Relaxed structures from a DFT study of interstitial Au in Al2O3 (R-3c)

They can include metastable forms and reference structures, such as a clean host or a free molecule. Learned potentials proposed many of the starting structures, and made any amorphous part.

A periodic cell (Al76AuO114, charge -3), relaxed in r2SCAN:
191
Lattice="7.1392 9.6176 4.3319 11.8987 -1.3739 -4.3319 -4.7595 10.9915 -4.3319" pbc="T T T"
O 7.868 8.142 -7.562
O 5.49 9.78 -7.599
O 8.053 11.01 -7.589
Al 7.128 9.631 -6.753
Al 4.761 11.042 -6.263
Al 9.498 10.989 -6.271
Al 7.096 6.949 -5.877
O 10.962 13.73 -5.466
O 10.982 5.47 -5.406
O 4.075 6.801 -5.391
O 8.872 6.821 -5.359
O 1.652 8.364 -5.431
O 11.177 8.364 -5.412
O 6.341 8.49 -5.386
O 3.82 9.65 -5.418
O 8.587 9.635 -5.407
O 1.638 10.895 -5.426
O 6.422 10.93 -5.433
O 11.144 10.863 -5.432
O 4.047 12.448 -5.383
O 8.805 12.479 -5.42
O 6.276 13.744 -5.391
O 8.829 15.01 -5.394
Al -0.001 8.262 -4.588
Al 11.879 12.331 -4.634
Al 2.398 12.365 -4.588
Al 7.159 12.389 -4.581
Al 9.547 16.503 -4.566
Al 11.947 4.147 -4.524
Al 4.688 8.307 -4.483
Al 9.537 8.27 -4.546
O 9.058 3.676 -4.445
O 6.535 6.112 -4.376
Al 7.21 4.033 -4.186
Al 4.798 13.728 -4.164
Al 11.907 1.404 -4.113
Al 4.796 5.58 -4.06
Al -2.408 9.634 -4.119
Al 11.896 9.606 -4.091
Al 2.339 9.658 -4.099
Al 7.116 9.661 -4.083
Al 9.55 13.749 -4.088
Al 11.897 17.921 -4.132
Al 9.583 5.46 -4.043
O 12.53 13.542 -3.449
O 12.781 16.558 -3.404
O 8.059 -0.015 -3.262
O 10.237 1.315 -3.283
O 12.683 2.854 -3.254
O 0.728 6.995 -3.258
O -1.434 8.279 -3.275
O 0.706 9.525 -3.261
O 10.237 9.505 -3.253
O -1.67 11.107 -3.254
O 7.875 11.118 -3.251
O 12.605 11.068 -3.265
O 0.897 12.342 -3.259
O 10.414 12.347 -3.259
O 5.708 12.388 -3.253
O -1.653 13.621 -3.254
O 3.101 13.612 -3.316
O 5.517 15.241 -3.274
O 10.294 15.238 -3.256
O 10.261 17.767 -3.257
O 5.647 4.131 -3.173
O 3.11 5.41 -3.249
O 12.716 5.431 -3.221
O 10.266 6.998 -3.22
O 8.024 8.247 -3.247
O 12.816 8.243 -3.249
O 3.201 8.33 -3.233
O 5.466 9.581 -3.237
O 3.092 11.111 -3.25
O 7.907 13.643 -3.249
O 8.096 16.491 -3.246
O 10.677 4.251 -3.081
O 7.636 2.673 -2.978
O 5.215 7.137 -3.034
O 8.069 5.257 -2.944
Al 9.478 2.894 -2.673
Al 7.014 6.771 -2.673
Al -2.371 6.864 -2.617
Al 2.384 15.11 -2.521
Al 12.036 15.124 -2.534
Al 4.743 2.749 -2.391
Al 14.297 2.745 -2.411
Al 2.377 6.906 -2.404
Al 11.909 6.872 -2.387
Al -0.017 10.989 -2.412
Al 4.761 11.042 -2.417
Al 9.519 10.989 -2.404
Al 14.278 10.987 -2.43
Al 7.146 15.126 -2.425
Al 9.524 19.237 -2.405
Al 2.383 12.358 -1.962
Au 14.461 14.31 -1.978
Al -0.005 16.501 -1.958
Al 4.744 0.007 -1.936
Al 2.365 4.143 -1.938
Al -0.021 8.236 -1.921
Al 9.481 8.219 -1.909
Al 14.286 8.24 -1.929
Al 7.154 12.382 -1.938
Al 11.901 12.373 -1.948
Al 4.743 16.497 -1.933
Al 9.577 16.488 -1.925
Al 11.952 4.128 -1.842
Al 4.738 8.312 -1.813
Al 7.15 4.105 -1.722
Al 16.566 12.587 -1.732
O 3.858 15.002 -1.262
O 1.605 13.831 -1.209
O 1.636 16.367 -1.186
O 4.038 18.077 -1.198
O 4.008 1.49 -1.089
O 1.462 2.763 -1.094
O -0.687 4.044 -1.093
O 3.997 4.022 -1.081
O 1.657 5.629 -1.087
O 6.37 5.635 -1.093
O 15.915 5.631 -1.135
O 13.376 6.883 -1.069
O 11.164 8.143 -1.083
O 1.628 8.158 -1.08
O 15.938 8.155 -1.092
O 8.782 9.748 -1.098
O 13.53 9.664 -1.068
O 4.008 9.768 -1.058
O 1.452 10.999 -1.089
O 6.226 11.009 -1.101
O 10.957 10.992 -1.096
O 15.704 10.979 -1.119
O 4.047 12.24 -1.14
O 8.802 12.274 -1.086
O 6.449 13.858 -1.117
O 11.224 13.875 -1.083
O 8.632 15.129 -1.089
O 6.419 16.397 -1.107
O 6.223 19.263 -1.091
O 6.157 2.749 -1.004
O 8.835 3.976 -1.036
O 11.219 5.639 -1.036
O 3.788 6.911 -1.024
O 8.624 6.895 -1.03
O 6.394 8.187 -1.049
O 13.477 12.099 -1.041
Al 2.366 1.391 -0.25
Al 11.872 9.615 -0.253
Al 16.655 9.66 -0.265
Al 9.57 13.758 -0.25
Al 2.368 17.891 -0.257
Al 4.733 5.513 -0.249
Al 9.543 5.512 -0.239
Al 2.361 9.636 -0.232
Al 7.135 9.647 -0.249
Al 4.786 13.717 -0.235
Al 2.399 15.054 0.003
Al 4.745 2.737 0.247
Al 2.398 6.898 0.25
Al 7.146 6.917 0.157
Al 14.217 10.926 0.243
Al 4.748 11.02 0.238
Al 9.508 11.013 0.23
Al 7.186 15.114 0.204
Al 11.915 6.873 0.252
O 3.397 16.608 0.483
O 3.232 13.602 0.856
O 5.471 4.244 1.035
O 8.059 5.513 1.035
O 5.497 12.471 1.04
O 5.564 14.983 0.981
O 3.304 5.501 1.079
O 5.488 6.778 1.054
O 10.271 6.77 1.083
O 3.12 8.382 1.084
O 7.863 8.405 1.055
O 12.622 8.354 1.093
O 10.416 9.625 1.065
O 5.672 9.657 1.077
O 3.096 10.869 1.081
O 7.864 10.918 1.073
O 12.568 10.851 1.096
O 10.253 12.487 1.073
O 8.086 13.75 1.068
Al 4.782 8.259 1.903
Al 9.507 8.257 1.889
Al 7.094 12.417 1.907
Al 7.144 9.656 2.38
O 6.226 8.289 3.201
O 8.781 9.551 3.238
O 6.408 11.134 3.236

A periodic cell (Al76AuO114, charge -2, atomic moments summing to 0.6 μB), relaxed in r2SCAN:
191
Lattice="7.1392 9.6176 4.3319 11.8987 -1.3739 -4.3319 -4.7595 10.9915 -4.3319" pbc="T T T"
O 7.855 8.136 -7.583
O 5.484 9.742 -7.578
O 8.086 10.956 -7.59
Al 7.137 9.624 -6.745
Al 9.553 13.658 -6.486
Al 7.123 6.893 -6.25
Al 9.556 10.947 -6.25
Al 4.735 11.012 -6.257
O 10.888 5.609 -5.456
O 1.651 8.404 -5.461
O 6.42 10.926 -5.45
O 8.773 4.242 -5.433
O 6.216 5.507 -5.413
O 4.033 6.775 -5.411
O 8.747 6.781 -5.409
O 6.393 8.382 -5.42
O 11.157 8.369 -5.42
O 3.835 9.633 -5.414
O 8.59 9.604 -5.423
O 1.646 10.894 -5.427
O 11.211 10.862 -5.402
O 3.987 12.478 -5.414
O 11.042 13.753 -5.328
O 6.018 13.871 -5.266
O 8.831 15.007 -5.328
O 9.002 12.35 -5.198
Al 7.177 12.494 -4.771
Al -0.031 8.275 -4.663
Al 7.134 4.125 -4.572
Al 9.505 8.247 -4.57
Al 4.747 8.259 -4.568
Al 2.37 12.364 -4.573
Al 11.925 12.352 -4.543
Al 9.528 16.501 -4.541
Al 4.748 5.501 -4.099
Al 9.492 5.515 -4.085
Al -2.397 9.638 -4.103
Al 2.359 9.624 -4.096
Al 11.902 9.605 -4.1
Al 7.128 9.655 -4.099
Al 11.901 17.877 -4.082
Al 4.729 13.74 -4.019
Al 9.551 13.734 -3.971
Al 11.875 1.447 -3.849
O 0.729 7.232 -3.426
O 8.043 -0.007 -3.258
O 7.854 2.871 -3.259
O 5.684 4.132 -3.262
O 10.446 4.109 -3.302
O 3.105 5.372 -3.304
O 7.85 5.401 -3.257
O 5.477 6.985 -3.259
O 3.281 8.245 -3.255
O -1.501 8.286 -3.272
O 8.041 8.253 -3.255
O 5.47 9.506 -3.268
O 10.246 9.5 -3.268
O 0.715 9.601 -3.27
O -1.648 11.098 -3.255
O 3.1 11.102 -3.253
O 7.856 11.086 -3.255
O 5.653 12.348 -3.253
O 7.856 13.644 -3.265
O 10.166 1.271 -3.235
O 10.222 6.989 -3.239
O 12.81 8.245 -3.24
O 12.643 11.089 -3.25
O 0.939 12.381 -3.247
O 10.501 12.361 -3.191
O -1.578 13.583 -3.178
O 3.094 13.63 -3.229
O 12.664 13.628 -3.231
O 10.265 15.236 -3.2
O 14.999 15.232 -3.25
O 5.443 15.252 -3.206
O 8.059 16.489 -3.223
O 12.825 16.498 -3.236
O 10.255 17.759 -3.235
O 12.602 5.452 -3.101
O 12.38 2.41 -2.367
Al 4.777 2.741 -2.415
Al 9.476 2.792 -2.36
Al -2.403 6.903 -2.43
Al 2.306 6.862 -2.41
Al 7.119 6.885 -2.408
Al 11.868 6.896 -2.364
Al 0.004 11.028 -2.414
Al 4.753 10.987 -2.42
Al 9.51 10.972 -2.44
Al 14.272 10.969 -2.41
Al 2.382 15.113 -2.401
Al 11.921 15.114 -2.399
Al 9.51 19.246 -2.413
Al 7.104 15.12 -2.336
Al 2.351 4.028 -2.221
O 1 5.577 -2.026
Al -0.011 8.315 -2.004
Al 7.112 12.344 -2.006
Al 16.589 12.339 -1.976
Al 4.759 0.012 -1.938
Al 7.101 4.147 -1.924
Al 11.88 4.129 -1.903
Al 4.725 8.23 -1.933
Al 9.499 8.237 -1.929
Al 14.276 8.242 -1.915
Al 11.909 12.344 -1.913
Al 2.381 12.361 -1.922
Al 0.051 16.51 -1.863
Al 4.75 16.491 -1.916
Al 9.515 16.506 -1.91
O 1.598 2.502 -1.471
O -0.867 3.934 -1.17
O 8.81 12.203 -1.19
O 4.054 1.476 -1.081
O 6.229 2.742 -1.092
O 4.084 3.99 -1.119
O 8.71 4.058 -1.084
O 6.384 5.628 -1.084
O 3.814 6.866 -1.091
O 8.579 6.871 -1.085
O 1.602 8.114 -1.085
O 6.392 8.136 -1.103
O 11.154 8.134 -1.084
O 15.929 8.143 -1.078
O 4.006 9.717 -1.091
O 8.786 9.704 -1.102
O 13.538 9.723 -1.086
O 1.465 10.982 -1.079
O 6.194 10.969 -1.114
O 10.989 10.952 -1.108
O 15.702 10.974 -1.095
O 4.017 12.25 -1.089
O 13.548 12.251 -1.08
O 1.658 13.848 -1.073
O 6.398 13.829 -1.142
O 11.189 13.86 -1.119
O 3.833 15.111 -1.068
O 8.598 15.133 -1.068
O 1.675 16.38 -1.061
O 6.387 16.404 -1.11
O 4.019 17.972 -1.082
O 6.203 19.26 -1.111
O 11.139 5.618 -1.041
O 15.959 5.637 -1.023
O 13.359 6.895 -1.032
Al -0.188 5.51 -0.597
Al 9.509 13.688 -0.393
Al 2.36 1.379 -0.288
Al 7.121 9.609 -0.267
Al 16.672 9.629 -0.255
Al 4.812 13.735 -0.273
Al 4.733 5.516 -0.213
Al 9.494 5.49 -0.222
Al 2.362 9.593 -0.244
Al 11.892 9.611 -0.242
Al 2.386 17.874 -0.232
Au 1.754 4.52 -0.014
Al 4.777 2.756 0.235
Al 7.136 6.87 0.236
Al 4.743 10.978 0.217
Al 9.501 10.972 0.206
Al 14.28 10.99 0.237
Al 2.396 15.109 0.242
Al 11.887 6.855 0.262
Al 2.345 6.869 0.395
Al 7.274 15.131 0.48
O 8.059 13.471 0.817
O 10.35 12.462 0.933
O 7.825 10.801 0.999
O 5.459 12.451 1.042
O 5.517 4.23 1.087
O 8.045 5.502 1.094
O 5.54 6.795 1.102
O 10.23 6.777 1.082
O 7.865 8.336 1.074
O 3.105 8.371 1.109
O 12.612 8.362 1.078
O 5.657 9.604 1.07
O 10.431 9.626 1.075
O 3.098 10.871 1.078
O 12.636 10.875 1.076
O 3.295 13.732 1.08
O 5.504 15.018 1.077
O 3.478 5.606 1.277
Al 4.767 8.246 1.938
Al 9.506 8.25 1.916
Al 7.118 12.284 1.914
Al 7.137 9.606 2.387
O 8.782 9.473 3.243
O 6.409 11.071 3.243
O 6.224 8.25 3.26

A periodic cell (Al76AuO114, atomic moments summing to 0.8 μB), relaxed in r2SCAN:
191
Lattice="7.1392 9.6176 4.3319 11.8987 -1.3739 -4.3319 -4.7595 10.9915 -4.3319" pbc="T T T"
O 7.865 8.135 -7.58
O 5.483 9.733 -7.569
O 8.073 10.955 -7.59
Al 7.132 9.614 -6.735
Al 9.533 13.604 -6.477
Al 7.127 6.883 -6.255
Al 4.748 10.998 -6.255
Al 9.53 10.934 -6.243
O 10.897 5.604 -5.45
O 8.786 4.246 -5.422
O 6.217 5.501 -5.415
O 4.034 6.769 -5.419
O 8.754 6.779 -5.409
O 1.651 8.385 -5.447
O 6.4 8.364 -5.412
O 11.168 8.371 -5.42
O 3.835 9.628 -5.415
O 8.588 9.601 -5.411
O 1.649 10.891 -5.422
O 6.412 10.892 -5.422
O 11.183 10.874 -5.4
O 4.02 12.478 -5.415
O 11.009 13.744 -5.362
O 8.803 14.98 -5.377
O 8.856 12.389 -5.275
O 6.159 13.765 -5.343
Al 11.748 4.223 -4.756
Al 7.138 4.123 -4.575
Al 9.516 8.245 -4.573
Al -0.012 8.267 -4.625
Al 4.752 8.254 -4.574
Al 2.386 12.367 -4.576
Al 7.127 12.368 -4.567
Al 11.923 12.356 -4.555
Al 9.531 16.493 -4.569
Al 11.837 1.327 -4.05
Al 4.769 5.501 -4.105
Al 9.475 5.53 -4.089
Al -2.388 9.62 -4.102
Al 2.373 9.636 -4.105
Al 7.13 9.618 -4.086
Al 11.896 9.619 -4.094
Al 4.754 13.744 -4.083
Al 11.904 17.872 -4.073
Al 9.527 13.733 -3.978
O 0.713 7.102 -3.388
O 8.042 -0.003 -3.254
O 7.869 2.869 -3.257
O 5.69 4.125 -3.267
O 10.443 4.132 -3.294
O 3.111 5.382 -3.316
O -1.478 8.271 -3.271
O 3.293 8.259 -3.261
O 5.479 9.509 -3.251
O 10.245 9.506 -3.256
O 0.727 9.551 -3.259
O 3.11 11.11 -3.252
O 0.937 12.379 -3.25
O 15.007 15.233 -3.25
O 8.065 16.49 -3.259
O 10.186 1.245 -3.25
O 7.853 5.398 -3.249
O 12.607 5.421 -3.246
O 5.475 6.985 -3.244
O 10.234 6.992 -3.248
O 8.053 8.248 -3.246
O 12.823 8.257 -3.248
O -1.645 11.083 -3.249
O 7.85 11.092 -3.239
O 12.637 11.103 -3.25
O 5.675 12.361 -3.241
O 10.467 12.36 -3.215
O -1.6 13.559 -3.183
O 3.115 13.636 -3.246
O 7.86 13.63 -3.23
O 12.646 13.63 -3.247
O 5.478 15.236 -3.249
O 10.259 15.233 -3.23
O 12.829 16.493 -3.24
O 10.248 17.757 -3.244
O 12.429 2.547 -2.829
Al 2.343 6.899 -2.47
Al 4.792 2.745 -2.41
Al 9.511 2.756 -2.402
Al -2.395 6.9 -2.425
Al 7.127 6.883 -2.402
Al 11.886 6.886 -2.4
Al 0.009 11.015 -2.411
Al 4.755 10.993 -2.407
Al 9.513 10.978 -2.418
Al 14.281 11.002 -2.407
Al 2.391 15.118 -2.41
Al 7.122 15.128 -2.411
Al 11.916 15.117 -2.407
Al 9.512 19.243 -2.414
Al 2.375 4.07 -2.193
Al -0.001 8.294 -1.975
Al 4.763 0.01 -1.936
Al 7.136 4.134 -1.927
Al 11.887 4.099 -1.926
Al 4.746 8.248 -1.929
Al 9.514 8.245 -1.929
Al 14.286 8.265 -1.917
Al 2.388 12.38 -1.931
Al 7.123 12.363 -1.928
Al 11.909 12.354 -1.923
Al 16.639 12.364 -1.936
Al 0.056 16.52 -1.868
Al 4.755 16.493 -1.935
Al 9.524 16.511 -1.932
O 1.224 5.692 -1.694
O 1.458 2.624 -1.191
O 4.04 1.488 -1.083
O 6.244 2.742 -1.089
O -0.761 3.98 -1.076
O 4.123 4.007 -1.127
O 8.78 4.026 -1.097
O 6.42 5.627 -1.083
O 11.171 5.604 -1.088
O 3.796 6.874 -1.084
O 8.602 6.876 -1.084
O 13.369 6.871 -1.089
O 6.406 8.145 -1.093
O 11.172 8.131 -1.092
O 15.932 8.146 -1.074
O 1.645 8.154 -1.074
O 4.026 9.737 -1.085
O 8.791 9.723 -1.09
O 13.548 9.736 -1.086
O 1.461 11.012 -1.088
O 6.211 10.995 -1.081
O 10.984 10.976 -1.092
O 15.724 10.995 -1.088
O 8.8 12.231 -1.133
O 4.031 12.261 -1.086
O 13.551 12.257 -1.085
O 1.66 13.858 -1.082
O 6.401 13.862 -1.099
O 11.182 13.852 -1.112
O 3.843 15.118 -1.081
O 8.595 15.128 -1.113
O 1.679 16.385 -1.067
O 6.399 16.384 -1.112
O 4.033 17.975 -1.091
O 6.217 19.248 -1.106
O 15.97 5.64 -1.025
Al 9.515 13.73 -0.367
Al 2.389 1.343 -0.243
Al 4.796 5.543 -0.212
Al 9.524 5.495 -0.245
Al 7.136 9.621 -0.244
Al 11.902 9.615 -0.245
Al 16.635 9.617 -0.239
Al 2.376 9.666 -0.248
Al 4.768 13.746 -0.248
Al 2.393 17.877 -0.234
Au 1.995 4.674 0.015
Al 4.783 2.755 0.237
Al 7.177 6.889 0.239
Al 11.903 6.868 0.234
Al 4.759 10.997 0.238
Al 9.521 10.974 0.217
Al 14.279 10.997 0.24
Al 2.392 15.121 0.24
Al 7.153 15.132 0.238
Al 2.424 7.021 0.338
O 8.053 13.627 0.929
O 10.293 12.458 1.017
O 5.503 4.245 1.09
O 8.071 5.498 1.08
O 5.585 6.818 1.102
O 10.252 6.766 1.071
O 3.145 8.445 1.108
O 7.888 8.368 1.075
O 12.625 8.359 1.069
O 5.689 9.633 1.087
O 10.446 9.623 1.074
O 3.108 10.911 1.076
O 7.865 10.864 1.057
O 12.635 10.881 1.078
O 5.479 12.481 1.077
O 3.308 13.752 1.084
O 5.509 15.016 1.094
O 3.508 5.753 1.244
Al 9.528 8.248 1.915
Al 4.798 8.262 1.95
Al 7.123 12.336 1.906
Al 7.153 9.621 2.404
O 8.798 9.491 3.244
O 6.236 8.265 3.265
O 6.391 11.092 3.254

A periodic cell (Al76AuO114, charge +2, atomic moments summing to 1 μB), relaxed in r2SCAN:
191
Lattice="7.1392 9.6176 4.3319 11.8987 -1.3739 -4.3319 -4.7595 10.9915 -4.3319" pbc="T T T"
O 7.858 8.149 -7.604
O 5.491 9.734 -7.591
O 8.098 10.989 -7.589
Al 7.131 9.61 -6.739
Al 7.096 6.891 -6.259
Al 4.759 10.984 -6.26
Al 9.524 13.715 -6.337
Al 9.502 10.946 -6.217
O 10.746 5.851 -5.456
O 8.796 4.235 -5.408
O 6.209 5.487 -5.421
O 4.039 6.767 -5.425
O 8.661 6.814 -5.395
O 1.644 8.36 -5.403
O 6.381 8.376 -5.426
O 11.158 8.42 -5.433
O 3.83 9.621 -5.42
O 8.58 9.607 -5.415
O 1.651 10.887 -5.419
O 6.416 10.888 -5.427
O 11.169 10.925 -5.438
O 4.039 12.474 -5.418
O 6.244 13.734 -5.424
O 8.831 12.419 -5.294
O 11.013 13.77 -5.339
O 8.76 14.995 -5.323
Al 7.152 4.12 -4.579
Al 9.502 8.228 -4.578
Al -0.017 8.256 -4.588
Al 4.752 8.252 -4.579
Al 2.405 12.352 -4.58
Al 7.12 12.357 -4.552
Al 11.926 12.361 -4.551
Al 9.508 16.506 -4.554
Al 11.848 1.318 -4.066
Al 4.793 5.506 -4.127
Al 9.496 5.521 -4.08
Al -2.392 9.616 -4.112
Al 2.376 9.622 -4.102
Al 7.13 9.614 -4.089
Al 11.887 9.616 -4.095
Al 4.759 13.748 -4.089
Al 11.898 17.864 -4.092
Al 9.509 13.739 -3.895
O 3.118 5.397 -3.363
O 8.067 -0.003 -3.257
O 12.819 8.243 -3.263
O -1.468 8.276 -3.312
O 3.304 8.251 -3.254
O 5.481 9.51 -3.251
O 10.241 9.513 -3.262
O -1.644 11.141 -3.26
O 3.105 11.102 -3.259
O 12.628 11.097 -3.257
O 5.672 12.369 -3.251
O 3.101 13.626 -3.256
O 12.643 13.622 -3.251
O -1.62 13.755 -3.264
O 14.993 15.235 -3.259
O 12.813 16.489 -3.26
O 10.241 1.262 -3.243
O 7.855 2.852 -3.244
O 5.659 4.123 -3.235
O 7.845 5.382 -3.249
O 12.709 5.427 -3.154
O 0.73 6.956 -3.212
O 5.485 6.983 -3.249
O 10.231 7.003 -3.23
O 8.048 8.258 -3.234
O 0.73 9.512 -3.247
O 7.849 11.097 -3.239
O 0.932 12.358 -3.25
O 10.455 12.358 -3.21
O 7.848 13.625 -3.203
O 5.484 15.228 -3.249
O 10.251 15.239 -3.214
O 8.062 16.501 -3.236
O 10.251 17.754 -3.25
O 12.839 2.677 -3.144
O 10.359 4.157 -3.133
Al 4.807 2.701 -2.44
Al 9.5 2.742 -2.385
Al -2.419 6.931 -2.418
Al 2.419 6.885 -2.442
Al 7.141 6.878 -2.416
Al 11.888 6.896 -2.388
Al 0.006 11.007 -2.401
Al 4.749 10.993 -2.42
Al 9.509 10.969 -2.42
Al 14.275 10.978 -2.415
Al 2.396 15.113 -2.405
Al 7.118 15.134 -2.405
Al 11.916 15.113 -2.417
Al 9.521 19.242 -2.414
Al 2.423 4.089 -2.314
Al 11.878 4.154 -1.964
Al -0.015 8.308 -1.953
Al 16.609 12.36 -1.952
Al 4.771 -0.013 -1.94
Al 7.155 4.127 -1.938
Al 9.513 8.241 -1.93
Al 14.278 8.247 -1.923
Al 4.774 8.259 -1.933
Al 11.919 12.344 -1.924
Al 2.385 12.367 -1.929
Al 7.111 12.357 -1.92
Al 0.047 16.49 -1.894
Al 4.753 16.494 -1.928
Al 9.522 16.515 -1.92
O -0.802 3.745 -1.154
O 1.944 5.439 -1.156
O 4.043 1.502 -1.084
O 1.601 2.827 -1.052
O 6.21 2.756 -1.087
O 8.775 4.002 -1.056
O 6.427 5.605 -1.091
O 11.175 5.622 -1.07
O 15.908 5.586 -1.102
O 3.861 6.884 -1.067
O 8.594 6.869 -1.081
O 13.362 6.889 -1.067
O 1.646 8.087 -1.078
O 6.408 8.125 -1.077
O 11.165 8.139 -1.082
O 15.933 8.124 -1.087
O 4.017 9.726 -1.092
O 8.787 9.725 -1.083
O 13.548 9.726 -1.092
O 1.455 10.998 -1.09
O 6.21 10.98 -1.086
O 10.981 10.975 -1.093
O 15.727 10.973 -1.096
O 4.022 12.249 -1.103
O 8.784 12.241 -1.11
O 13.556 12.25 -1.081
O 11.187 13.845 -1.127
O 1.652 13.856 -1.095
O 6.398 13.856 -1.078
O 3.84 15.114 -1.083
O 8.582 15.13 -1.106
O 1.667 16.376 -1.084
O 6.404 16.379 -1.078
O 4.025 17.982 -1.099
O 6.217 19.253 -1.095
O 3.966 4.029 -1.049
Au -0.065 5.546 -0.549
Al 9.525 13.747 -0.436
Al 2.405 1.291 -0.256
Al 4.838 5.544 -0.257
Al 7.134 9.611 -0.253
Al 11.905 9.608 -0.251
Al 16.654 9.604 -0.253
Al 4.747 13.73 -0.257
Al 9.523 5.496 -0.245
Al 2.369 9.636 -0.246
Al 2.387 17.863 -0.241
Al 2.386 4.112 0.02
Al 4.851 2.722 0.242
Al 7.162 6.875 0.239
Al 11.897 6.871 0.244
Al 4.74 10.972 0.214
Al 9.529 10.961 0.204
Al 14.289 10.983 0.228
Al 2.386 15.117 0.239
Al 7.112 15.121 0.237
Al 2.386 6.959 0.269
O 10.305 12.448 1.004
O 5.45 12.454 1.029
O 8.043 13.698 1.028
O 5.48 4.249 1.075
O 3.205 5.414 1.066
O 8.056 5.5 1.085
O 5.466 6.743 1.083
O 10.249 6.757 1.084
O 3.129 8.375 1.088
O 7.871 8.357 1.078
O 12.63 8.354 1.083
O 5.688 9.616 1.076
O 10.447 9.621 1.08
O 3.101 10.874 1.072
O 7.891 10.883 1.085
O 12.643 10.86 1.074
O 3.291 13.736 1.076
O 5.484 15.007 1.113
Al 7.066 12.311 1.843
Al 9.532 8.237 1.908
Al 4.766 8.253 1.933
Al 7.142 9.578 2.394
O 6.208 8.22 3.235
O 8.794 9.5 3.23
O 6.455 11.04 3.257
